Crystal record: Cu2Al2S3Se (C2)

Cu2Al2S3Se was modelled from Cu2Ga2S3Se (C2; itself made from CuGaS2 by substitution) by replacing Ga by Al.

We optimised the atoms and lattice with plane-wave PBEsol in GPAW, keeping the symmetry. For comparison we relaxed it with the machine-learned potential PET-OMat-S.

Computing times, on virtual CPUs of a shared server
Method | k-points | One run
PBEsol (GPAW) | 6×6×5 | 1.7 min on 6 CPUs
PET-OMat-S | n/a | under 1 s on 1 CPU
One run is the wall time to compute the 8-atom cell from scratch, at fixed geometry with those k-points, plus any analysis of its bands, orbitals and charges, which differs between methods.

The formation energy's elemental references include the S8 molecule.

data_Cu2Al2S3Se
_symmetry_space_group_name_H-M 'C2'
_symmetry_Int_Tables_number 5
_cell_length_a 11.861
_cell_length_b 5.343
_cell_length_c 5.34
_cell_angle_alpha 90
_cell_angle_beta 116.46
_cell_angle_gamma 90
loop_
_atom_site_label
_atom_site_fract_x
_atom_site_fract_y
_atom_site_fract_z
S1 0 0.1247 0.5
S2 0.2499 0.1212 0.2542
Cu1 0.368 0.3864 0.1328
Al1 0.1275 0.3657 0.3838
Se1 0 0.6287 0

Al has 3 S at 2.27 to 2.28 and 1 Se at 2.39 Å; Cu has 3 S at 2.28 to 2.29 and 1 Se at 2.42 Å.

Method | Band gap (eV) | Formation energy (eV/atom) | Volume per atom (Å³) | Bulk modulus (GPa)
PBEsol | 1.47 | −0.775 | 18.93 | n/a
PET-OMat-S | n/a | −0.767 | 19.49 | 77

In PBEsol the gap is direct; the valence edge is mainly Cu d and S p; the conduction edge is mainly S s and Al s.

At 0 K, PET-OMat-S finds no imaginary vibration in a supercell of 64 atoms.